Relaxed structures: PbGeTi2O6

In PbGeTi2O6, every Ge atom was replaced by Mg, Ca, Sr or Ba. Each began in the structure of PbGeTi2O6, and the atoms and the lattice relaxed within its symmetry.

SrPbTi2O6 (I4mm), relaxed in PBE (VASP):
{"group": "I4mm", "cell": {"a": 5.534, "c": 8.395}, "sites": [["O", "4b", 0, 0.5, 0.0019], ["O", "8c", 0.2479, 0.2479, 0.7524], ["Pb", "2a", 0, 0, 0.5574], ["Sr", "2a", 0, 0, 0.0436], ["Ti", "4b", 0, 0.5, 0.2879]]}
